Relaxed structures: V2Co2Zn

One point defect at a time was put into V2Co2Zn: Co vacancy; Zn vacancy; V-on-Zn antisite. The perfect cell has 30 atoms. Its lattice was held, and the atoms relaxed.

V2Co2Zn (P4/mbm), relaxed in r2SCAN:
{"group": "P4/mbm", "cell": {"a": 6.714, "c": 2.689}, "sites": [["Co", "4h", 0.1293, 0.3707, 0.5], ["V", "4g", 0.1683, 0.6683, 0], ["Zn", "2b", 0, 0, 0.5]]}

A neutral Co vacancy in V2Co2Zn (P4/mbm), 30-atom cell, relaxed in r2SCAN:
{"group": "Amm2", "cell": {"a": 8.066, "b": 9.495, "c": 9.495}, "sites": [["Co", "2a", 0, 0, 0.1189], ["Co", "4c", 0.3308, 0, 0.132], ["Co", "4c", 0.3453, 0, 0.8738], ["Co", "4d", 0, 0.1313, 0.5013], ["Co", "8f", 0.3282, 0.1302, 0.5016], ["V", "2b", 0.5, 0, 0.3353], ["V", "2b", 0.5, 0, 0.6642], ["V", "4c", 0.1591, 0, 0.6856], ["V", "4c", 0.1657, 0, 0.3359], ["V", "4e", 0.5, 0.1698, 0.0077], ["V", "8f", 0.165, 0.1604, 0.9858], ["Zn", "4d", 0, 0.2453, 0.2452], ["Zn", "8f", 0.3307, 0.2495, 0.7494]]}

A neutral Co vacancy in V2Co2Zn (P4/mbm), 30-atom cell, relaxed in PBEsol:
{"group": "Amm2", "cell": {"a": 7.95, "b": 9.51, "c": 9.51}, "sites": [["Co", "2a", 0, 0, 0.1197], ["Co", "4c", 0.3305, 0, 0.1312], ["Co", "4c", 0.3451, 0, 0.8735], ["Co", "4d", 0, 0.1307, 0.502], ["Co", "8f", 0.3279, 0.1298, 0.5027], ["V", "2b", 0.5, 0, 0.3364], ["V", "2b", 0.5, 0, 0.6633], ["V", "4c", 0.1598, 0, 0.6853], ["V", "4c", 0.1655, 0, 0.336], ["V", "4e", 0.5, 0.1696, 0.0083], ["V", "8f", 0.1638, 0.1596, 0.9845], ["Zn", "4d", 0, 0.2446, 0.2443], ["Zn", "8f", 0.3313, 0.2499, 0.2498]]}

A neutral Zn vacancy in V2Co2Zn (P4/mbm), 30-atom cell, relaxed in r2SCAN:
{"group": "P4/m", "cell": {"a": 6.714, "c": 8.066}, "sites": [["Co", "4j", 0.126, 0.3626, 0], ["Co", "8l", 0.1241, 0.3622, 0.3323], ["V", "4k", 0.1748, 0.6609, 0.5], ["V", "8l", 0.1785, 0.6524, 0.1659], ["Zn", "1c", 0.5, 0.5, 0], ["Zn", "2g", 0, 0, 0.3104], ["Zn", "2h", 0.5, 0.5, 0.3351]]}

A neutral Zn vacancy in V2Co2Zn (P4/mbm), 30-atom cell, relaxed in PBEsol:
{"group": "P4/m", "cell": {"a": 6.724, "c": 7.95}, "sites": [["Co", "4j", 0.1248, 0.3614, 0], ["Co", "8l", 0.1238, 0.3624, 0.3322], ["V", "4k", 0.1723, 0.6609, 0.5], ["V", "8l", 0.1776, 0.6516, 0.1661], ["Zn", "1c", 0.5, 0.5, 0], ["Zn", "2g", 0, 0, 0.3055], ["Zn", "2h", 0.5, 0.5, 0.3352]]}

A neutral V-on-Zn antisite in V2Co2Zn (P4/mbm), 30-atom cell, spin-polarized, relaxed in r2SCAN:
{"group": "P4/m", "cell": {"a": 6.714, "c": 8.066}, "sites": [["Co", "4j", 0.1328, 0.3746, 0], ["Co", "8l", 0.1312, 0.3718, 0.3332], ["V", "1a", 0, 0, 0], ["V", "4k", 0.1681, 0.6689, 0.5], ["V", "8l", 0.1624, 0.6739, 0.1669], ["Zn", "1c", 0.5, 0.5, 0], ["Zn", "2g", 0, 0, 0.3375], ["Zn", "2h", 0.5, 0.5, 0.3342]]}

A neutral V-on-Zn antisite in V2Co2Zn (P4/mbm), 30-atom cell, spin-polarized, relaxed in PBEsol:
{"group": "P4/m", "cell": {"a": 6.724, "c": 7.95}, "sites": [["Co", "4j", 0.1297, 0.3719, 0], ["Co", "8l", 0.1302, 0.3721, 0.3329], ["V", "1a", 0, 0, 0], ["V", "4k", 0.1668, 0.6686, 0.5], ["V", "8l", 0.1651, 0.6707, 0.1667], ["Zn", "1c", 0.5, 0.5, 0], ["Zn", "2g", 0, 0, 0.3366], ["Zn", "2h", 0.5, 0.5, 0.3341]]}
